Computed properties of Eu2STe (P4/mmm)

Eu2STe was modelled from Pb2SeTe (P4/mmm; itself made from PbTe by substitution) by replacing Pb by Eu, then replacing Se by S.

VASP relaxed the cell in PBEsol, with PBE PAW potentials (S, Te, Eu), a 500 eV cutoff, Gaussian smearing of 0.1 eV. That geometry also served for r2SCAN+rVV10 (VASP). A copy was also relaxed with the machine-learned potential PET-OMat-S.

Computing times, on virtual CPUs of a shared server
Method | k-points | One run
PBEsol (VASP) | 8×8×6 | 1.7 min on 16 CPUs
r2SCAN+rVV10 (VASP) | 8×8×6 | 14 min on 4 CPUs
PET-OMat-S | n/a | under 1 s on 1 CPU
One run is the wall time to compute the 4-atom cell from scratch, at fixed geometry with those k-points, plus any analysis of its bands, orbitals and charges, which differs between methods.

The formation energy's elemental references include the S8 molecule. PBEsol: Without U the 4f levels lie too near the Fermi level. r2SCAN+rVV10: Without U the 4f levels lie too near the Fermi level. The spins were started parallel, and another order may lie lower. The k-mesh alone can make changes of about 3% in the density of states, so its trend here is hardly resolved. A review of the runs doubts the density of states, as the average over energy may be centred away from the program's own Fermi level.

The crystal is tetragonal (P4/mmm). Its primitive cell in extended XYZ format, in Å:
4
Lattice="4.3031 0 0 0 4.3031 0 0 0 6.0979" pbc="T T T"
S 0 0 0
Te 2.152 2.152 3.049
Eu 0 0 3.049
Eu 2.152 2.152 0

Property | Method and value
Formation energy (eV/atom) | PBEsol gives −1.864, PET-OMat-S gives −1.843
Spin moment per atom (μB) | PBEsol gives 3.48, r2SCAN+rVV10 gives 3.49
Volume per atom (Å³) | PBEsol gives 28.23, PET-OMat-S gives 30.71
Bulk modulus (GPa) | PET-OMat-S gives 41

It has no band gap in PBEsol, and the states at the Fermi level are mainly Eu f.

At 0 K, PET-OMat-S finds no imaginary vibration in a supercell of 32 atoms.